Relaxed structures: Co2CuAl2

Biaxial strain was applied to Co2CuAl2 in the (0001) plane. Positive strain is tensile. Indices refer to the conventional cell of the ordered crystal (R-3m). The atoms and the rest of the lattice relaxed, so that the only stress is the imposed one.

Co2CuAl2 (R-3m), -1.2% biaxial strain in the (0001) plane, spin-polarized, relaxed in PBE (Quantum ESPRESSO) (doubtful):
{"group": "R-3m", "cell": {"a": 2.652, "c": 30.885}, "sites": [["Al", "6c", 0, 0, 0.2055], ["Co", "6c", 0, 0, 0.3988], ["Cu", "3a", 0, 0, 0]]}

Co2CuAl2 (R-3m), -2.4% biaxial strain in the (0001) plane, spin-polarized, relaxed in PBE (Quantum ESPRESSO) (doubtful):
{"group": "R-3m", "cell": {"a": 2.62, "c": 31.135}, "sites": [["Al", "6c", 0, 0, 0.2053], ["Co", "6c", 0, 0, 0.3989], ["Cu", "3a", 0, 0, 0]]}

Co2CuAl2 (R-3m), -3.6% biaxial strain in the (0001) plane, spin-polarized, relaxed in PBE (Quantum ESPRESSO) (doubtful):
{"group": "R-3m", "cell": {"a": 2.588, "c": 31.395}, "sites": [["Al", "6c", 0, 0, 0.2052], ["Co", "6c", 0, 0, 0.3989], ["Cu", "3a", 0, 0, 0]]}

Co2CuAl2 (R-3m), -3.6% biaxial strain in the (0001) plane, other dimensions held, spin-polarized, relaxed in PBE (Quantum ESPRESSO) (doubtful):
{"group": "R-3m", "cell": {"a": 2.588, "c": 30.644}, "sites": [["Al", "6c", 0, 0, 0.2051], ["Co", "6c", 0, 0, 0.3992], ["Cu", "3a", 0, 0, 0]]}
